Crystal record: TaW7As8 (Cm)

This crystal was built from MoAs (Pnma) by replacing Mo by W, then replacing 12.5% of the W by Ta in an ordered pattern.

How was it computed?
VASP relaxed the cell in r2SCAN, with PBE PAW potentials (As, Ta_pv, W_sv), a 450 eV cutoff, Gaussian smearing of 0.1 eV. A copy was also relaxed with PBEsol (VASP) and the machine-learned potential SevenNet-l3i5.

Computing times, on virtual CPUs of a shared Intel Xeon server
Method | k-points | One run
r2SCAN (VASP) | 5×5×5 | not given
r2SCAN (GPAW) | 5×5×5 | 10 min on 8 CPUs
PBEsol (VASP) | 5×5×5 | not given
SevenNet-l3i5 | n/a | 1.4 s on 1 CPU
One run is the wall time to compute the 16-atom cell from scratch, at fixed geometry with those k-points, plus any analysis of its bands, orbitals and charges, which differs between methods.

The density of states is a broadened average over interpolated bands, and can be 20% or more from the value at the Fermi level itself.

Where are the atoms?
The crystal is monoclinic (Cm). Its primitive cell in POSCAR format:
TaW7As8
1.0
0 -6.8487 0
6.1478 -3.4244 -0.0051
-0.0053 3.4244 6.2961
As Ta W
8 1 7
Direct
0.5663 0.6867 0.0693
0.0675 0.6899 0.0749
0.9325 0.3099 0.93
0.4377 0.3099 0.93
0.4992 0.8155 0.5693
0.0045 0.8155 0.5693
0.9952 0.1866 0.4271
0.4943 0.1899 0.4285
0.9556 0.5159 0.6772
0.4547 0.518 0.6774
0.548 0.4835 0.3239
0.0424 0.4835 0.3239
0.2223 0.9824 0.1764
0.7218 0.9824 0.1764
0.2781 0.0174 0.8236
0.7799 0.013 0.8228

What does the calculation predict?
Method | Formation energy (eV/atom) | Volume per atom (Å³) | Bulk modulus (GPa) | Density of states within 0.4 eV of E_F (states/eV per atom)
r2SCAN | −0.053 | 16.57 | n/a | 0.44
PBEsol | −0.074 | 16.22 | n/a | 0.50
SevenNet-l3i5 | −0.077 | 16.72 | 166 | n/a

It has no band gap in r2SCAN, and the states at the Fermi level are mainly W d.

What is known of its stability?
At 0 K, SevenNet-l3i5 finds no imaginary vibration in a supercell of 32 atoms. Its r2SCAN energy of mixing from WAs and TaAs in the Pnma structure is −4 meV/atom.